Crystal record: FeCoPd4 (Pnma)

The starting structure is that of Pd5Al (Pnma), with the Pd on one of its sites replaced by Co, and Al replaced by Fe.

Method
VASP relaxed the atoms and the lattice in PBE, with PBE PAW potentials (Fe_pv, Co, Pd), a 520 eV cutoff, Gaussian smearing of 0.1 eV and 3×7×3 k-points along the computed cell's own vectors. The spins are collinear and spin–orbit coupling is left out, so no moment has an orbital part. An atom's moment is the part within a sphere round it, so the atoms' moments needn't add up to the cell's. In a test, such moments on V to Ni lay typically 0.2 to 0.4 μB from measured ordered moments. In a test, a search of spin orders like the one below ended with antiparallel spins for three in four known antiferromagnets, and with parallel ones for seven in eight ferromagnets.

Computing times, on virtual CPUs of a shared Intel Xeon server
Method | k-points | Work | Runs | Total CPU time
PBE (VASP) | 3×7×3 | 1 cell of 24 atoms, relaxed | 5 | 4.7 h
A total includes any relaxation, mostly from another method's geometry, and further runs for band edges, spin states, other properties or references, whose cells and meshes can differ.

The PBE formation energy is against the pure elements, each relaxed by the same method, and has no fitted corrections. In a test on known compounds, such values lay typically 0.05 eV per atom from measured enthalpies, and over 0.18 in one case of ten. It doesn't show whether the crystal is stable against other compounds.

Results
Property | Method and value
Net spin moment of the 24-atom cell | PBE gives 24.71 μB
Formation energy | PBE gives −0.044 eV/atom
Volume | PBE gives 14.21 Å³ per atom

In PBE the state given has parallel spins, and no gap or one of under 0.1 eV. Its spins started with sizes of 3 μB on Fe and 2.5 μB on Co. The crystal was first relaxed from a start with parallel spins, and two other patterns of signs were then tried at that geometry. The first state is the one given. The nearest other had antiparallel spins that cancel, and lay 60 meV per atom of Co or Fe above it. An order that wasn't tried may lie lower. The relaxation kept the symmetry of the atoms and their starting spins. Any distortions of under 0.02 Å were then averaged out.

Structure
The crystal is orthorhombic, Pnma (No. 62), with a = 10.843 Å, b = 3.878 Å, c = 8.109 Å. These and the sites are of the conventional cell, and the computed one has 24 atoms.

Element | Site | Position | Spin moment in PBE (μB)
Fe | 4c | 0.0696, 1/4, 0.9063 | 3.11
Co | 4c | 0.3135, 1/4, 0.2466 | 1.96
Pd | 4c | 0.0563, 1/4, 0.2368 | 0.30
Pd | 4c | 0.1789, 3/4, 0.0695 | 0.29
Pd | 4c | 0.0674, 1/4, 0.5884 | 0.24
Pd | 4c | 0.1922, 3/4, 0.4098 | 0.27